Relaxed structures: CuCd2GaS4

One point defect at a time was put into CuCd2GaS4: Cu vacancy; Cu-on-Ga antisite; Cd-on-Ga antisite. The perfect cell has 32 atoms. Its lattice was held, and the atoms relaxed.

CuCd2GaS4 (Cm), relaxed in r2SCAN+D4:
{"group": "Cm", "cell": {"a": 14.617, "b": 3.904, "c": 6.766, "beta": 116.57}, "sites": [["Cd", "2a", 0.2558, 0, 0.5837], ["Cd", "2a", 0.2599, 0.5, 0.1153], ["Cu", "2a", 0.4994, 0.5, 0.0038], ["Ga", "2a", 0.004, 0.5, 0.5346], ["S", "2a", 0.1745, 0, 0.1794], ["S", "2a", 0.1785, 0.5, 0.6944], ["S", "2a", 0.4469, 0, 0.7972], ["S", "2a", 0.4548, 0.5, 0.3041]]}

A neutral Cu vacancy in CuCd2GaS4 (Cm), 32-atom cell, relaxed in r2SCAN:
31
Lattice="-3.0664 -3.9239 6.0683 -3.0664 3.9239 6.0683 -11.6045 3.9239 -6.1035" pbc="T T T"
Ga -13.222 1.919 -2.834
Ga -13.222 5.929 -2.834
Cd -9.758 3.924 -2.537
S -11.131 1.932 -1.856
Cu -7.262 1.963 -0.086
Cd -3.848 0 0.727
Cd -11.246 2.027 0.699
Cd -11.246 5.821 0.699
S -12.746 3.924 1.001
S -12.627 0 1.086
S -5.319 1.967 1.088
S -8.94 1.963 1.843
S -1.608 0 1.913
Ga -8.898 0 3.221
Ga -8.898 3.924 3.224
Cd -12.755 3.924 3.429
Cd -5.361 -1.973 3.557
Cd -5.361 1.973 3.557
S -6.846 0 4.214
S -14.197 1.991 4.213
S -6.854 3.924 4.226
S -3.232 -1.976 4.842
S -10.584 0 4.787
S -3.232 1.976 4.842
S -10.579 3.924 4.789
Cu -17.59 3.924 5.907
Cu -10.328 1.961 5.982
Cd -6.892 0 6.791
S -8.385 1.956 7.156
S -12.006 1.961 7.912
S -4.673 0 7.976

A neutral Cu vacancy in CuCd2GaS4 (Cm), 32-atom cell, relaxed in PBEsol:
31
Lattice="-3.0447 -3.8974 6.0022 -3.0447 3.8974 6.0022 -11.5259 3.8974 -6.0388" pbc="T T T"
Ga -13.125 1.898 -2.817
Ga -13.125 5.897 -2.817
Cd -9.664 3.897 -2.506
S -11.032 1.918 -1.839
Cu -7.264 1.947 -0.036
Cd -3.824 0 0.716
Cd -11.181 2.018 0.692
Cd -11.181 5.777 0.692
S -12.696 3.897 0.968
S -12.556 0 1.062
S -5.29 1.952 1.064
S -1.572 0 1.84
S -8.872 1.95 1.777
Ga -8.836 0 3.179
Ga -8.833 3.897 3.179
Cd -12.642 3.897 3.389
Cd -5.304 -1.957 3.519
Cd -5.304 1.957 3.519
S -6.778 0 4.168
S -14.077 1.979 4.164
S -6.782 3.897 4.174
S -3.201 -1.961 4.813
S -10.509 0 4.764
S -3.201 1.961 4.813
S -10.506 3.897 4.758
Cu -17.548 3.897 5.914
Cu -10.308 1.95 5.966
Cd -6.851 0 6.723
S -8.335 1.946 7.067
S -4.62 0 7.844
S -11.917 1.948 7.779

A neutral Cu vacancy in CuCd2GaS4 (Cm), 32-atom cell, relaxed in r2SCAN+D4:
31
Lattice="-3.0482 -3.9038 6.0406 -3.0482 3.9038 6.0406 -11.5689 3.9038 -6.0923" pbc="T T T"
Ga -13.174 1.908 -2.837
Ga -13.174 5.9 -2.837
Cd -9.715 3.904 -2.538
S -11.088 1.921 -1.862
Cu -7.255 1.952 -0.076
Cd -3.827 0 0.715
Cd -11.204 2.02 0.683
Cd -11.204 5.787 0.683
S -12.719 3.904 0.968
S -12.585 0 1.063
S -5.301 1.957 1.073
S -8.904 1.954 1.817
S -1.591 0 1.893
Ga -8.862 0 3.196
Ga -8.858 3.904 3.2
Cd -12.694 3.904 3.392
Cd -5.324 -1.96 3.536
Cd -5.324 1.96 3.536
S -6.816 0 4.186
S -14.137 1.983 4.179
S -6.819 3.904 4.196
S -3.212 -1.956 4.83
S -10.541 0 4.762
S -3.212 1.956 4.83
S -10.537 3.904 4.76
Cu -17.553 3.904 5.892
Cu -10.303 1.952 5.965
Cd -6.851 0 6.753
S -8.349 1.946 7.113
S -4.638 0 7.93
S -11.952 1.95 7.857

A neutral Cu-on-Ga antisite in CuCd2GaS4 (Cm), 32-atom cell, relaxed in r2SCAN:
32
Lattice="-3.0664 -3.9239 6.0683 -3.0664 3.9239 6.0683 -11.6045 3.9239 -6.1035" pbc="T T T"
Ga -13.174 1.965 -2.871
Ga -13.174 5.883 -2.871
Cd -9.642 3.924 -2.506
S -11.128 1.961 -1.867
Cu -14.593 3.924 -0.062
Cu -7.38 1.889 0.027
Cd -3.872 0 0.618
Cd -11.184 1.948 0.702
Cd -11.184 5.9 0.702
S -12.669 0 1.097
S -5.334 1.948 1.099
S -12.641 3.924 1.095
S -8.938 1.954 1.824
S -1.613 0 1.856
Ga -8.898 0 3.123
Cu -8.931 3.924 3.205
Cd -5.429 -2.008 3.566
Cd -5.429 2.008 3.566
Cd -12.704 3.924 3.565
S -6.846 0 4.186
S -14.194 1.962 4.201
S -6.861 3.924 4.2
S -3.215 -1.955 4.827
S -10.521 0 4.814
S -3.215 1.955 4.827
S -10.557 3.924 4.817
Cu -17.675 3.924 5.987
Cu -10.446 2.035 6.096
Cd -6.995 0 6.718
S -8.4 1.976 7.168
S -4.696 0 7.916
S -12.004 1.969 7.893

A neutral Cu-on-Ga antisite in CuCd2GaS4 (Cm), 32-atom cell, relaxed in PBEsol:
32
Lattice="-3.0447 -3.8974 6.0022 -3.0447 3.8974 6.0022 -11.5259 3.8974 -6.0388" pbc="T T T"
Ga -13.086 1.951 -2.846
Ga -13.086 5.844 -2.846
Cd -9.57 3.897 -2.483
S -11.033 1.945 -1.848
Cu -14.553 0 -0.035
Cu -7.332 1.891 0.024
Cu -14.544 3.897 -0.016
Cd -3.848 0 0.61
Cd -11.11 1.937 0.696
Cd -11.11 5.858 0.696
S -12.585 0 1.072
S -5.309 1.933 1.08
S -12.565 3.897 1.07
S -1.591 0 1.793
S -8.871 1.966 1.788
Ga -8.837 0 3.08
Cu -8.864 3.897 3.149
Cd -5.374 -1.997 3.537
Cd -5.374 1.997 3.537
Cd -12.598 3.897 3.524
S -6.781 0 4.14
S -6.821 3.897 4.139
S -14.077 1.952 4.154
S -3.196 -1.943 4.802
S -10.454 0 4.784
S -3.196 1.943 4.802
S -10.467 3.897 4.767
Cu -10.377 2.006 6.026
Cd -6.949 0 6.65
S -8.354 1.964 7.083
S -4.652 0 7.789
S -11.915 1.932 7.79

A neutral Cu-on-Ga antisite in CuCd2GaS4 (Cm), 32-atom cell, relaxed in r2SCAN+D4:
32
Lattice="-3.0482 -3.9038 6.0406 -3.0482 3.9038 6.0406 -11.5689 3.9038 -6.0923" pbc="T T T"
Ga -13.129 1.955 -2.873
Ga -13.129 5.853 -2.873
Cd -9.605 3.904 -2.509
S -11.088 1.95 -1.873
Cu -14.559 3.904 -0.062
Cu -7.353 1.886 0.016
Cd -3.85 0 0.609
Cd -11.137 1.938 0.687
Cd -11.137 5.869 0.687
S -12.625 0 1.074
S -5.316 1.937 1.085
S -12.599 3.904 1.071
S -1.602 0 1.841
S -8.901 1.949 1.807
Ga -8.859 0 3.099
Cu -8.896 3.904 3.176
Cd -5.398 -1.998 3.545
Cd -5.398 1.998 3.545
Cd -12.645 3.904 3.532
S -6.815 0 4.16
S -14.137 1.953 4.167
S -6.835 3.904 4.172
S -3.202 -1.945 4.81
S -10.478 0 4.787
S -3.202 1.945 4.81
S -10.511 3.904 4.787
Cu -17.622 3.904 5.96
Cu -10.401 2.018 6.056
Cd -6.955 0 6.684
S -8.364 1.967 7.126
S -11.95 1.955 7.847
S -4.667 0 7.874

A neutral Cd-on-Ga antisite in CuCd2GaS4 (Cm), 32-atom cell, spin-polarized, relaxed in r2SCAN:
32
Lattice="-3.0664 -3.9239 6.0683 -3.0664 3.9239 6.0683 -11.6045 3.9239 -6.1035" pbc="T T T"
Ga -13.175 1.972 -2.869
Ga -13.175 5.876 -2.869
Cd -9.647 3.924 -2.509
S -11.137 1.972 -1.872
Cu -14.59 3.924 -0.05
Cu -7.346 1.968 -0.015
Cd -3.878 0 0.699
Cd -11.229 1.923 0.681
Cd -11.229 5.925 0.681
S -12.717 0 1.099
S -5.33 1.963 1.083
S -12.629 3.924 1.097
S -8.959 1.852 1.743
S -1.606 0 1.862
Ga -8.905 0 3.118
Cd -8.914 3.924 3.252
Cd -5.382 -1.942 3.54
Cd -5.382 1.942 3.54
Cd -12.754 3.924 3.551
S -6.864 0 4.191
S -14.203 1.952 4.196
S -6.646 3.924 4.306
S -3.203 -1.944 4.829
S -10.525 0 4.801
S -3.203 1.944 4.829
S -10.724 3.924 4.958
Cu -10.412 1.956 6.053
Cd -6.961 0 6.734
S -8.397 1.961 7.152
S -12.026 2.072 7.811
S -4.679 0 7.921
Cu -6.109 0 12.075

A neutral Cd-on-Ga antisite in CuCd2GaS4 (Cm), 32-atom cell, spin-polarized, relaxed in PBEsol:
32
Lattice="-3.0447 -3.8974 6.0022 -3.0447 3.8974 6.0022 -11.5259 3.8974 -6.0388" pbc="T T T"
Ga -13.088 1.958 -2.843
Ga -13.088 5.837 -2.843
Cd -9.568 3.897 -2.488
S -11.041 1.96 -1.853
Cu -7.304 1.953 -0.007
Cu -14.546 3.897 -0.004
Cd -3.853 0 0.692
Cd -11.16 1.914 0.673
Cd -11.16 5.881 0.673
S -12.635 0 1.072
S -5.302 1.948 1.064
S -12.558 3.897 1.072
S -8.891 1.851 1.694
S -1.584 0 1.802
Ga -8.84 0 3.08
Cd -8.845 3.897 3.2
Cd -5.325 -1.93 3.508
Cd -5.325 1.93 3.508
Cd -12.654 3.897 3.511
S -6.797 0 4.145
S -14.086 1.938 4.149
S -6.598 3.897 4.248
S -3.183 -1.933 4.806
S -10.454 0 4.77
S -3.183 1.933 4.806
S -10.632 3.897 4.904
Cu -10.349 1.945 5.996
Cu -3.069 3.897 5.99
Cd -6.914 0 6.666
S -8.347 1.949 7.066
S -11.936 2.046 7.696
S -4.636 0 7.796

A neutral Cd-on-Ga antisite in CuCd2GaS4 (Cm), 32-atom cell, spin-polarized, relaxed in r2SCAN+D4:
32
Lattice="-3.0482 -3.9038 6.0406 -3.0482 3.9038 6.0406 -11.5689 3.9038 -6.0923" pbc="T T T"
Ga -13.129 1.961 -2.872
Ga -13.129 5.846 -2.872
Cd -9.61 3.904 -2.517
S -11.097 1.962 -1.879
Cu -14.554 3.904 -0.052
Cu -7.322 1.963 -0.021
Cd -3.857 0 0.694
Cd -11.18 1.913 0.665
Cd -11.18 5.895 0.665
S -12.673 0 1.072
S -5.312 1.954 1.068
S -12.584 3.904 1.069
S -8.922 1.846 1.727
S -1.594 0 1.848
Ga -8.867 0 3.097
Cd -8.879 3.904 3.238
Cd -5.352 -1.931 3.517
Cd -5.352 1.931 3.517
Cd -12.698 3.904 3.514
S -6.834 0 4.166
S -14.145 1.942 4.162
S -6.617 3.904 4.28
S -3.19 -1.934 4.81
S -10.484 0 4.77
S -3.19 1.934 4.81
S -10.687 3.904 4.933
Cu -10.37 1.941 6.02
Cd -6.918 0 6.701
S -8.36 1.95 7.108
S -11.97 2.058 7.768
S -4.648 0 7.88
Cu -6.091 0 12.032
